Relaxed structures: FeNiP

Biaxial strain was applied to FeNiP in the (010) plane. Positive strain is tensile. Indices refer to the conventional cell of the ordered crystal (Pm). On the hexagonal axes of the simpler crystal in which Fe and Ni aren't told apart, (010) is of the type {0001}. The atoms and the rest of the lattice relaxed, so that the only stress is the imposed one.

FeNiP (Pm), -2% biaxial strain in the (010) plane, spin-polarized, relaxed in PBE (VASP):
{"group": "Pm", "cell": {"a": 5.684, "b": 3.463, "c": 5.714, "beta": 119.78}, "sites": [["Fe", "1a", 0.7421, 0, 0.9984], ["Fe", "1a", 0.9969, 0, 0.7416], ["Fe", "1b", 0.4131, 0.5, 0.0104], ["Ni", "1a", 0.2604, 0, 0.2608], ["Ni", "1b", 0.5887, 0.5, 0.6013], ["Ni", "1b", 0.9964, 0.5, 0.3908], ["P", "1a", 0.3316, 0, 0.671], ["P", "1a", 0.673, 0, 0.3364], ["P", "1b", 0.9979, 0.5, 0.9894]]}

FeNiP (Pm), -1% biaxial strain in the (010) plane, spin-polarized, relaxed in PBE (VASP):
{"group": "Pm", "cell": {"a": 5.742, "b": 3.427, "c": 5.773, "beta": 119.78}, "sites": [["Fe", "1a", 0.7406, 0, 0.9982], ["Fe", "1a", 0.9971, 0, 0.7406], ["Fe", "1b", 0.412, 0.5, 0.011], ["Ni", "1a", 0.2611, 0, 0.2615], ["Ni", "1b", 0.5898, 0.5, 0.6023], ["Ni", "1b", 0.9971, 0.5, 0.3895], ["P", "1a", 0.3312, 0, 0.6706], ["P", "1a", 0.6736, 0, 0.3369], ["P", "1b", 0.9975, 0.5, 0.9893]]}

FeNiP (Pm), +1% biaxial strain in the (010) plane, spin-polarized, relaxed in PBE (VASP):
{"group": "Pm", "cell": {"a": 5.858, "b": 3.351, "c": 5.889, "beta": 119.78}, "sites": [["Fe", "1a", 0.7367, 0, 0.9976], ["Fe", "1a", 0.9975, 0, 0.7387], ["Fe", "1b", 0.4109, 0.5, 0.0128], ["Ni", "1a", 0.2627, 0, 0.263], ["Ni", "1b", 0.5915, 0.5, 0.6041], ["Ni", "1b", 0.9985, 0.5, 0.387], ["P", "1a", 0.3301, 0, 0.6694], ["P", "1a", 0.6749, 0, 0.3386], ["P", "1b", 0.9972, 0.5, 0.9888]]}

FeNiP (Pm), +2% biaxial strain in the (010) plane, spin-polarized, relaxed in PBE (VASP):
{"group": "Pm", "cell": {"a": 5.916, "b": 3.312, "c": 5.948, "beta": 119.78}, "sites": [["Fe", "1a", 0.7342, 0, 0.9972], ["Fe", "1a", 0.9979, 0, 0.7376], ["Fe", "1b", 0.4107, 0.5, 0.0139], ["Ni", "1a", 0.2634, 0, 0.2638], ["Ni", "1b", 0.5925, 0.5, 0.6044], ["Ni", "1b", 0.9993, 0.5, 0.3859], ["P", "1a", 0.3294, 0, 0.6688], ["P", "1a", 0.6754, 0, 0.3396], ["P", "1b", 0.9971, 0.5, 0.9886]]}

FeNiP (Pm), +2% biaxial strain in the (010) plane, other dimensions held, spin-polarized, relaxed in PBE (VASP):
{"group": "Pm", "cell": {"a": 5.916, "b": 3.39, "c": 5.948, "beta": 119.78}, "sites": [["Fe", "1a", 0.7359, 0, 0.9976], ["Fe", "1a", 0.9978, 0, 0.7385], ["Fe", "1b", 0.4108, 0.5, 0.0131], ["Ni", "1a", 0.2637, 0, 0.2634], ["Ni", "1b", 0.5916, 0.5, 0.6064], ["Ni", "1b", 0.9976, 0.5, 0.3847], ["P", "1a", 0.33, 0, 0.6694], ["P", "1a", 0.6758, 0, 0.3389], ["P", "1b", 0.9967, 0.5, 0.988]]}
